Relaxed structures: TlPbPS4

In TlPbPS4, one P atom in 4 was replaced by Si, As or Sn. All runs used one cell of 28 atoms, in which the atoms and the lattice relaxed.

TlPbPS4 (Pnma), relaxed in PBEsol (VASP):
{"group": "Pnma", "cell": {"a": 12.405, "b": 6.503, "c": 8.509}, "sites": [["P", "4c", 0.1514, 0.75, 0.3722], ["Pb", "4c", 0.1291, 0.25, 0.6078], ["S", "4c", 0.0501, 0.75, 0.1824], ["S", "4c", 0.0673, 0.75, 0.5803], ["S", "8d", 0.2488, 0.5005, 0.8628], ["Tl", "4c", 0.1109, 0.25, 0.1243]]}

Si substituting for P in TlPbPS4 (Pnma), 1 in 4, spin-polarized, relaxed in PBEsol (VASP):
28
Lattice="0 6.2977 0 0.0061 0 8.7052 12.4909 0 0.0085" pbc="T T T"
S 5.458 1.574 0.734
Pb 4.663 4.723 0.994
Tl 1.329 1.574 1.091
P 8.161 4.723 1.131
S 9.425 0.029 1.222
S 9.425 3.12 1.222
S 0.591 4.723 1.615
S 6.892 4.723 2.742
S 3.141 0.034 3.102
S 3.141 3.115 3.102
P 1.882 4.723 3.2
Tl 7.605 1.574 3.31
Pb 10.886 4.723 3.437
S 11.637 1.574 3.688
S 0.87 4.723 4.988
Pb 1.631 1.574 5.28
Tl 4.829 4.723 5.411
P 10.62 1.574 5.475
S 9.376 3.19 5.575
S 9.376 6.257 5.575
S 5.684 1.574 5.929
S 11.914 1.574 7.063
S 2.979 3.178 7.529
S 2.979 6.268 7.529
Si 4.4 1.574 7.605
Tl 11.139 4.723 7.627
Pb 7.785 1.574 7.758
S 7.139 4.723 8.058

As substituting for P in TlPbPS4 (Pnma), 1 in 4, relaxed in PBEsol (VASP):
28
Lattice="0 6.5308 0 0.0001 0 8.4712 12.4991 0 0.0001" pbc="T T T"
S 5.515 1.633 0.796
Pb 4.643 4.898 0.943
Tl 1.366 1.633 1.047
P 8.132 4.898 1.082
S 9.379 3.272 1.157
S 9.379 6.524 1.157
S 0.615 4.898 1.532
S 6.89 4.898 2.707
S 3.111 3.269 3.073
P 1.87 4.898 3.149
S 3.111 6.527 3.073
Tl 7.655 1.633 3.182
Pb 10.887 4.898 3.311
S 11.666 1.633 3.549
S 0.819 4.898 4.915
Pb 1.588 1.633 5.163
P 10.615 1.633 5.314
Tl 4.844 4.898 5.281
S 9.378 0.002 5.39
S 9.378 3.263 5.39
S 5.72 1.633 5.673
S 11.864 1.633 6.935
S 3.047 3.344 7.313
S 3.047 6.452 7.313
As 4.384 1.633 7.395
Tl 11.107 4.898 7.42
Pb 7.895 1.633 7.549
S 7.083 4.898 7.788

Sn substituting for P in TlPbPS4 (Pnma), 1 in 4, spin-polarized, relaxed in PBEsol (VASP):
28
Lattice="0 6.3154 0 0.0239 0 8.6725 12.7128 0 0.035" pbc="T T T"
S 5.726 1.579 0.955
Tl 1.303 1.579 1.076
Pb 4.807 4.737 1.112
P 8.317 4.737 1.123
S 9.597 0.017 1.19
S 9.597 3.141 1.19
S 0.575 4.737 1.595
S 7.089 4.737 2.771
S 3.135 0.032 3.086
S 3.135 3.126 3.086
P 1.877 4.737 3.174
Tl 7.848 1.579 3.305
Pb 11.096 4.737 3.437
S 11.838 1.579 3.703
S 0.841 4.737 4.951
Pb 1.602 1.579 5.296
Tl 4.871 4.737 5.338
P 10.827 1.579 5.492
S 9.593 3.2 5.601
S 9.593 6.273 5.601
S 5.983 1.579 5.741
S 12.124 1.579 7.08
S 2.891 3.37 7.502
S 2.891 6.103 7.502
Sn 4.505 1.579 7.598
Tl 11.386 4.737 7.625
Pb 8.004 1.579 7.725
S 7.267 4.737 8.047
